Relaxed structures: KMgP

In KMgP, one K atom in 8 was replaced by Sr or Ba. All runs used one cell of 24 atoms, in which the atoms and the lattice relaxed.

Sr substituting for K in KMgP (P4/nmm), 1 in 8, spin-polarized, relaxed in PBEsol (GPAW):
{"group": "I4mm", "cell": {"a": 8.828, "c": 15.009}, "sites": [["K", "2a", 0, 0, 0.9324], ["K", "4b", 0, 0.5, 0.4304], ["K", "8c", 0.2496, 0.2496, 0.0709], ["Mg", "8d", 0, 0.25, 0.7517], ["Mg", "8d", 0, 0.2517, 0.2478], ["P", "2a", 0, 0, 0.156], ["P", "2a", 0, 0, 0.6539], ["P", "4b", 0, 0.5, 0.1564], ["P", "8c", 0.2453, 0.2453, 0.3465], ["Sr", "2a", 0, 0, 0.4172]]}

Ba substituting for K in KMgP (P4/nmm), 1 in 8, spin-polarized, relaxed in PBEsol (GPAW):
{"group": "I4mm", "cell": {"a": 8.861, "c": 14.998}, "sites": [["Ba", "2a", 0, 0, 0.4278], ["K", "2a", 0, 0, 0.9295], ["K", "4b", 0, 0.5, 0.4301], ["K", "8c", 0.2469, 0.2469, 0.0709], ["Mg", "8d", 0, 0.2508, 0.7502], ["Mg", "8d", 0, 0.2524, 0.2486], ["P", "2a", 0, 0, 0.1572], ["P", "2a", 0, 0, 0.6553], ["P", "4b", 0, 0.5, 0.1554], ["P", "8c", 0.2478, 0.2478, 0.3451]]}

Ba substituting for K in KMgP (P4/nmm), 1 in 8, spin-polarized, relaxed in r2SCAN (GPAW):
{"group": "I4mm", "cell": {"a": 8.929, "c": 15.088}, "sites": [["Ba", "2a", 0, 0, 0.4297], ["K", "2a", 0, 0, 0.9294], ["K", "4b", 0, 0.5, 0.4305], ["K", "8c", 0.2466, 0.2466, 0.0704], ["Mg", "8d", 0, 0.251, 0.7499], ["Mg", "8d", 0, 0.2529, 0.2489], ["P", "2a", 0, 0, 0.1597], ["P", "2a", 0, 0, 0.6572], ["P", "4b", 0, 0.5, 0.1568], ["P", "8c", 0.2485, 0.2485, 0.3431]]}
